Relaxed structures: Hf2TaMoSi2

Films of Hf2TaMoSi2 were cut with (010) or (110) faces. Each has the bulk's composition, and bare surfaces. Indices refer to the conventional cell of the ordered crystal (Pmc21). The in-plane lattice was held at the bulk's, and all atoms relaxed.

Hf2TaMoSi2 (Pmc21), relaxed in PBEsol:
{"group": "Pmc2_1", "cell": {"a": 3.508, "b": 8.262, "c": 6.9}, "sites": [["Hf", "2a", 0, 0.4179, 0.0412], ["Hf", "2b", 0.5, 0.0851, 0.956], ["Mo", "2a", 0, 0.1889, 0.6336], ["Si", "2a", 0, 0.1063, 0.2558], ["Si", "2b", 0.5, 0.3868, 0.7448], ["Ta", "2b", 0.5, 0.3105, 0.3686]]}

The (010) surface of Hf2TaMoSi2 (Pmc21), 16.5 Å film, relaxed in r2SCAN:
24
Lattice="6.9338 0 0 0 3.5322 0 0 0 28.1671" pbc="T T F"
Hf 3.752 0 6.657
Si 1.759 1.766 6.784
Ta 6.048 1.766 7.335
Mo 0.909 0 8.364
Si 5.231 0 9.02
Hf 3.181 1.766 9.267
Hf 6.609 1.766 10.61
Si 1.755 0 10.826
Mo 4.397 0 11.504
Ta 2.544 1.766 12.511
Si 5.148 1.766 13.144
Hf 0.27 0 13.405
Hf 3.737 0 14.762
Si 1.681 1.766 15.023
Ta 6.011 1.766 15.656
Mo 0.93 0 16.663
Si 5.222 0 17.341
Hf 3.142 1.766 17.557
Hf 6.647 1.766 18.901
Si 1.764 0 19.148
Mo 4.376 0 19.804
Ta 2.581 1.766 20.832
Si 5.226 1.766 21.383
Hf 0.285 0 21.51

The (010) surface of Hf2TaMoSi2 (Pmc21), 16.5 Å film, relaxed in PBEsol:
24
Lattice="6.9004 0 0 0 3.5077 0 0 0 28.1671" pbc="T T F"
Hf 3.754 0 6.703
Si 1.755 1.754 6.806
Ta 6.02 1.754 7.379
Mo 0.898 0 8.392
Si 5.199 0 9.057
Hf 3.161 1.754 9.284
Hf 6.575 1.754 10.63
Si 1.743 0 10.837
Mo 4.37 0 11.517
Ta 2.53 1.754 12.522
Si 5.126 1.754 13.149
Hf 0.271 0 13.408
Hf 3.721 0 14.759
Si 1.676 1.754 15.018
Ta 5.98 1.754 15.645
Mo 0.92 0 16.65
Si 5.194 0 17.33
Hf 3.124 1.754 17.537
Hf 6.611 1.754 18.883
Si 1.749 0 19.11
Mo 4.349 0 19.775
Ta 2.57 1.754 20.788
Si 5.205 1.754 21.361
Hf 0.304 0 21.464

The (110) surface of Hf2TaMoSi2 (Pmc21), 9.7 Å film, relaxed in r2SCAN:
36
Lattice="6.9338 0 0 0 9.0239 0 0 0 22.1559" pbc="T T F"
Hf 3.752 4.472 6.696
Hf 6.579 8.998 6.762
Ta 2.631 7.32 7.25
Si 5.228 2.177 7.314
Mo 0.837 2.788 7.334
Si 5.156 6.657 7.332
Si 1.879 0.61 8.016
Si 1.644 5.05 8.124
Ta 6.011 4.413 8.5
Mo 4.423 8.929 8.481
Hf 3.184 2.729 9.175
Hf 0.26 7.196 9.174
Hf 6.659 1.442 9.669
Hf 3.736 5.955 9.696
Ta 2.556 8.731 10.423
Mo 0.934 4.219 10.459
Si 5.156 8.113 10.739
Si 5.247 3.549 10.768
Si 1.78 1.964 11.388
Si 1.689 6.423 11.417
Mo 4.401 1.293 11.697
Ta 6.023 5.805 11.733
Hf 3.193 4.07 12.487
Hf 0.269 8.581 12.46
Hf 6.651 2.783 12.981
Hf 3.727 7.341 12.982
Ta 2.544 1.1 13.655
Mo 0.956 5.607 13.675
Si 5.111 0.463 14.032
Si 5.346 4.902 14.14
Mo 4.304 2.724 14.822
Si 1.761 3.335 14.842
Si 1.689 7.879 14.824
Ta 6.098 7.216 14.906
Hf 3.112 5.538 15.394
Hf 0.285 1.041 15.46

The (110) surface of Hf2TaMoSi2 (Pmc21), 9.7 Å film, relaxed in PBEsol:
36
Lattice="6.9004 0 0 0 8.976 0 0 0 22.1559" pbc="T T F"
Hf 3.735 4.452 6.726
Hf 6.561 8.949 6.79
Ta 2.617 7.284 7.267
Si 5.196 2.157 7.352
Mo 0.818 2.781 7.353
Si 5.135 6.631 7.362
Si 1.882 0.624 8.03
Si 1.632 5.027 8.143
Ta 5.975 4.392 8.514
Mo 4.405 8.886 8.494
Hf 3.167 2.723 9.186
Hf 0.264 7.162 9.187
Hf 6.63 1.426 9.684
Hf 3.718 5.922 9.705
Ta 2.539 8.684 10.422
Mo 0.924 4.196 10.463
Si 5.135 8.071 10.74
Si 5.22 3.525 10.771
Si 1.77 1.958 11.385
Si 1.685 6.388 11.416
Mo 4.375 1.287 11.693
Ta 5.99 5.775 11.734
Hf 3.18 4.057 12.472
Hf 0.268 8.537 12.451
Hf 6.617 2.76 12.97
Hf 3.714 7.297 12.969
Ta 2.525 1.091 13.642
Mo 0.955 5.573 13.662
Si 5.083 0.456 14.013
Si 5.333 4.859 14.126
Mo 4.268 2.702 14.803
Si 1.745 3.326 14.804
Si 1.685 7.828 14.794
Ta 6.067 7.175 14.889
Hf 0.285 1.031 15.43
Hf 3.111 5.51 15.366
